Tetragonal Cu3ZnAl2 from first principles

This crystal was derived from Ni3ZnAl2 (P4/mmm) by replacing Ni by Cu.

r2SCAN: meta-GGA DFT (our DFT code), gave the structure
HSE06: hybrid DFT (our DFT code), relaxed for itself

Computing times, on virtual CPUs of a shared AMD EPYC server
Method | k-points | One run
r2SCAN (our DFT code) | 13×13×4 | 35 s on 1 CPU
r2SCAN+rVV10 (our DFT code) | 13×13×4 | 19 s on 1 CPU
HISS (our DFT code) | 11×11×3 | 26 s on 4 CPUs
HSE06 (our DFT code) | 11×11×3 | 25 s on 4 CPUs
One run is the wall time to compute the 6-atom cell from scratch, at fixed geometry with those k-points, plus any analysis of its bands, orbitals and charges, which differs between methods.

A machine-learned potential finds that this structure, once disturbed, distorts and gains at least 11 meV per atom. The plasma energy is the unscreened one, from the bands' slopes on the Fermi surface, which was sampled on a fine grid of its own, and not on the k-mesh. It is not the plasmon's energy, which is shifted by transitions between bands. Among metals that have been measured, Drude fits to optical data mostly come within 10% of such values for simple and noble metals. They are up to about 40% lower for transition metals and their compounds, and lower still for strongly correlated ones. The mean over directions is a root mean square. The product ρλ of resistivity and mean free path follows from the Fermi surface alone, which was sampled on a fine grid of its own, and not on the k-mesh. It assumes one mean free path λ for all electrons, and gives neither ρ nor λ by itself. The smaller it is, the less resistivity a thin film's or wire's surfaces add. As a guide to real films it is rough: among metals that have been measured, fits to resistivity against thickness match it for some, and are larger for most, at times tenfold. The mean over directions is a harmonic one. HSE06 tends to make a metal's bands too wide and its moments too large, so a GGA is often nearer to measurement.

Formation energy (eV/atom): r2SCAN gives −0.183, HSE06 gives −0.185
Volume per atom (Å³): r2SCAN gives 12.72, HSE06 gives 13.10
Drude plasma energy (mean over directions), in eV: r2SCAN gives 7.08
Resistivity times mean free path, ρλ (mean over directions), in 10⁻¹⁶ Ω m²: r2SCAN gives 11.5

It has no band gap in r2SCAN. It has none in HISS or HSE06 either.

At 0 K, GAM in the program VASP finds almost no stiffness against one strain, though the hybrid HISS in our DFT code finds no imaginary vibration at the zone centre.

Tetragonal, P4/mmm (No. 123), with a = 3.003 Å, c = 8.462 Å
Al 2h (1/2, 1/2, 0.169)
Cu 1a (0, 0, 0), 2g (0, 0, 0.333)
Zn 1d (1/2, 1/2, 1/2)